Monoclinic InGaScAlO6 from first principles

InGaScAlO6 was derived from InGaAl2O6 (Cm; itself made from Ga2O3 by substitution) by replacing 50% of the Al by Sc in an ordered pattern.

How was it computed?
PBEsol: plane-wave DFT (VASP), gave the structure
MACE-MPA-0: machine-learned potential, relaxed for itself

Computing times, on virtual CPUs of a shared server
Method | k-points | One run
PBEsol (VASP) | 8×8×4 | 3.6 min on 2 CPUs
TPSS (VASP) | 8×8×4 | 13 min on 2 CPUs
MACE-MPA-0 | n/a | under 1 s on 1 CPU
One run is the wall time to compute the 10-atom cell from scratch, at fixed geometry with those k-points, plus any analysis of its bands, orbitals and charges, which differs between methods.

What does the calculation predict?
Property | PBEsol | MACE-MPA-0
Band gap (eV) | 2.41 | n/a
Formation energy (eV/atom) | −2.484 | −2.536
Volume per atom (Å³) | 11.34 | 11.72
Bulk modulus (GPa) | n/a | 135
Harmonic-mean electron mass (m_e) | 0.355 | n/a
Harmonic-mean hole mass (m_e) | 2.09 | n/a

In PBEsol the gap is direct; the valence edge is mainly O p.

What is known of its stability?
At 0 K, MACE-MPA-0 finds no imaginary vibration in a supercell of 80 atoms.

Where are the atoms?
The crystal is monoclinic, Cm (No. 8), with a = 11.804 Å, b = 3.105 Å, c = 6.467 Å, β = 106.8°. Its sites are O 2a (0.4723, 0, 0.219), 2a (0.5296, 0, 0.781), 2a (0.1632, 0, 0.530), 2a (0.8361, 0, 0.423), 2a (0.8012, 0, 0.901), 2a (0.1686, 0, 0.148); Sc 2a (0.1375, 0, 0.832); Al 2a (0.8920, 0, 0.188); Ga 2a (0.6479, 0, 0.315); In 2a (0.3515, 0, 0.662). Sc has 6 O at 1.96 to 2.42 Å; Al has 4 O at 1.80 to 1.86 Å; In has 6 O at 2.02 to 2.38 Å.